Relaxed structures: Cr2BiTe6

In Cr2BiTe6, the spins of the Cr atoms were started parallel, alternating in sign from one plane of Cr to the next, or absent. Indices refer to the conventional cell of the ordered crystal (P-31m). The atoms, the lattice and the sizes of the moments relaxed in each state.

Cr2BiTe6 (P-31m), spins ferromagnetic, relaxed in PBEsol (VASP):
{"group": "P-31m", "cell": {"a": 7.098, "c": 5.646}, "sites": [["Bi", "1a", 0, 0, 0], ["Cr", "2c", "1/3", "2/3", 0], ["Te", "6k", 0, 0.3746, 0.2648]]}

Cr2BiTe6 (P-31m), spins ferromagnetic, relaxed in LDA (GPAW):
{"group": "P-31m", "cell": {"a": 7.002, "c": 5.595}, "sites": [["Bi", "1a", 0, 0, 0], ["Cr", "2c", "1/3", "2/3", 0], ["Te", "6k", 0, 0.376, 0.2641]]}

Cr2BiTe6 (P-31m), spins alternating (0001) planes, relaxed in PBEsol (VASP):
{"group": "P-31m", "cell": {"a": 7.148, "c": 5.567}, "sites": [["Bi", "1a", 0, 0, 0], ["Cr", "2c", "1/3", "2/3", 0], ["Te", "6k", 0, 0.3744, 0.2682]]}

Cr2BiTe6 (started in P-31m), spins alternating (11-20) planes, relaxed in PBEsol (VASP):
{"group": "C2/m", "cell": {"a": 7.169, "b": 12.178, "c": 5.649, "beta": 90.41}, "sites": [["Bi", "2a", 0, 0, 0], ["Cr", "4g", 0, 0.3351, 0], ["Te", "4i", 0.1295, 0.5, 0.2658], ["Te", "8j", 0.1923, 0.1875, 0.2667]]}

Cr2BiTe6 (P-31m), no spin, relaxed in PBEsol (VASP):
{"group": "P-31m", "cell": {"a": 6.966, "c": 5.75}, "sites": [["Bi", "1a", 0, 0, 0], ["Cr", "2c", "1/3", "2/3", 0], ["Te", "6k", 0, 0.3884, 0.2587]]}

Cr2BiTe6 (P-31m), no spin, relaxed in LDA (GPAW):
{"group": "P-31m", "cell": {"a": 6.908, "c": 5.659}, "sites": [["Bi", "1a", 0, 0, 0], ["Cr", "2c", "1/3", "2/3", 0], ["Te", "6k", 0, 0.388, 0.2596]]}
